Relaxed structures: TaNbAsP

Films of TaNbAsP with (010) faces were cut to different thicknesses. Each has the bulk's composition, and bare surfaces. Indices refer to the conventional cell of the ordered crystal (Imm2). The in-plane lattice was held at the bulk's, and all atoms relaxed.

TaNbAsP (Imm2), relaxed in r2SCAN (VASP):
{"group": "Imm2", "cell": {"a": 3.364, "b": 3.414, "c": 11.586}, "sites": [["As", "2b", 0, 0.5, 0.6668], ["Nb", "2b", 0, 0.5, 0.2545], ["P", "2a", 0, 0, 0.9177], ["Ta", "2a", 0, 0, 0.4957]]}

The (010) surface of TaNbAsP (Imm2), 3.4 Å film, relaxed in r2SCAN (VASP):
8
Lattice="3.3643 0 0 0 11.5861 0 0 0 14.7015" pbc="T T F"
As 0 7.493 4.978
Nb 1.682 8.652 6.624
Ta 0 6.285 7.135
P 0 10.414 7.153
P 1.682 4.621 7.549
Ta 1.682 0.492 7.567
Nb 0 2.858 8.077
As 1.682 1.7 9.723

The (010) surface of TaNbAsP (Imm2), 5.1 Å film, relaxed in r2SCAN (VASP):
12
Lattice="3.3643 0 0 0 11.5861 0 0 0 16.4029" pbc="T T F"
As 0 7.59 6.439
Nb 0 2.978 6.452
P 1.682 4.742 6.525
Ta 1.682 0.174 6.882
As 1.682 2.253 8.201
Ta 0 5.722 8.201
Nb 1.682 8.561 8.201
P 0 10.474 8.201
Ta 1.682 0.174 9.521
P 1.682 4.742 9.878
Nb 0 2.978 9.951
As 0 7.59 9.964

The (010) surface of TaNbAsP (Imm2), 6.8 Å film, relaxed in r2SCAN (VASP):
16
Lattice="3.3643 0 0 0 11.5861 0 0 0 18.1044" pbc="T T F"
As 0 7.609 6.262
P 1.682 4.547 6.49
Nb 0 2.742 6.729
Ta 1.682 0.299 6.788
Nb 1.682 8.828 7.9
Ta 0 5.694 7.983
P 0 10.77 8.228
As 1.682 2.026 8.55
As 0 7.819 9.554
P 1.682 4.977 9.877
Ta 1.682 11.487 10.122
Nb 0 3.035 10.204
Ta 0 6.092 11.316
Nb 1.682 8.535 11.375
P 0 10.34 11.615
As 1.682 1.816 11.842
